Relaxed structures: InGa2N3

In InGa2N3, one Ga atom in 12 (site 1 of 4) was replaced by Si or Mn. All runs used one cell of 36 atoms, in which the atoms and the lattice relaxed.

Si substituting for Ga (site 1 of 4) in InGa2N3 (P3m1), 1 in 12, relaxed in PBEsol (VASP):
{"group": "P31m", "cell": {"a": 5.691, "c": 16.254}, "sites": [["Ga", "1a", 0, 0, 0.4919], ["Ga", "1a", 0, 0, 0.8327], ["Ga", "2b", "1/3", "2/3", 0.1771], ["Ga", "2b", "1/3", "2/3", 0.4906], ["Ga", "2b", "1/3", "2/3", 0.834], ["Ga", "3c", 0, 0.6651, 0.3333], ["In", "3c", 0, 0.6658, 0.6628], ["In", "3c", 0, 0.6699, 0.0056], ["N", "1a", 0, 0, 0.2883], ["N", "1a", 0, 0, 0.6091], ["N", "1a", 0, 0, 0.9508], ["N", "2b", "1/3", "2/3", 0.2959], ["N", "2b", "1/3", "2/3", 0.608], ["N", "2b", "1/3", "2/3", 0.9537], ["N", "3c", 0, 0.6657, 0.7964], ["N", "3c", 0, 0.6687, 0.4518], ["N", "3c", 0, 0.6973, 0.1435], ["Si", "1a", 0, 0, 0.1784]]}

Mn substituting for Ga (site 1 of 4) in InGa2N3 (P3m1), 1 in 12, spin-polarized, relaxed in PBEsol (VASP):
{"group": "P31m", "cell": {"a": 5.723, "c": 16.141}, "sites": [["Ga", "1a", 0, 0, 0.4909], ["Ga", "1a", 0, 0, 0.8339], ["Ga", "2b", "1/3", "2/3", 0.1758], ["Ga", "2b", "1/3", "2/3", 0.4902], ["Ga", "2b", "1/3", "2/3", 0.8341], ["Ga", "3c", 0, 0.6637, 0.3323], ["In", "3c", 0, 0.6663, 0.6624], ["In", "3c", 0, 0.6669, 0.0063], ["Mn", "1a", 0, 0, 0.1756], ["N", "1a", 0, 0, 0.2929], ["N", "1a", 0, 0, 0.6097], ["N", "1a", 0, 0, 0.9531], ["N", "2b", "1/3", "2/3", 0.2964], ["N", "2b", "1/3", "2/3", 0.6091], ["N", "2b", "1/3", "2/3", 0.9534], ["N", "3c", 0, 0.6632, 0.1413], ["N", "3c", 0, 0.6664, 0.7969], ["N", "3c", 0, 0.668, 0.4528]]}
